Relaxed structures: NiSi2

Films of NiSi2 with (11-20) faces were cut to different thicknesses. Each has the bulk's composition, and bare surfaces. The in-plane lattice was held at the bulk's, and all atoms relaxed.

The (11-20) surface of NiSi2 (P-3m1), 4.3 Å film, relaxed in PBEsol (VASP):
9
Lattice="5.283 0 0 0 4.9407 0 0 0 15.8462" pbc="T T F"
Si 0.977 0.914 6.597
Si 4.306 4.027 6.597
Ni 2.641 2.47 6.691
Ni 2.641 0 7.923
Si 4.286 1.529 7.923
Si 0.997 3.411 7.923
Si 0.977 0.914 9.25
Ni 2.641 2.47 9.155
Si 4.306 4.027 9.25

The (11-20) surface of NiSi2 (P-3m1), 5.7 Å film, relaxed in PBEsol (VASP):
12
Lattice="5.283 0 0 0 4.9407 0 0 0 17.2694" pbc="T T F"
Si 0.956 0.93 6.658
Si 4.327 4.011 6.658
Ni 2.641 2.47 6.761
Ni 2.641 0 7.907
Si 4.302 1.565 7.895
Si 0.981 3.375 7.895
Si 0.981 0.905 9.374
Ni 2.641 2.47 9.362
Si 4.302 4.036 9.374
Ni 2.641 0 10.508
Si 4.327 1.541 10.612
Si 0.956 3.4 10.612

The (11-20) surface of NiSi2 (P-3m1), 7.1 Å film, relaxed in PBEsol (VASP):
15
Lattice="5.283 0 0 0 4.9407 0 0 0 18.6925" pbc="T T F"
Si 0.97 0.874 6.608
Si 4.313 4.066 6.608
Ni 2.641 2.47 6.776
Si 4.308 1.577 7.9
Si 0.975 3.364 7.9
Ni 2.641 0 7.975
Si 0.957 0.856 9.346
Ni 2.641 2.47 9.346
Si 4.326 4.084 9.346
Ni 2.641 0 10.718
Si 4.308 1.577 10.792
Si 0.975 3.364 10.792
Ni 2.641 2.47 11.916
Si 0.97 0.874 12.085
Si 4.313 4.066 12.085
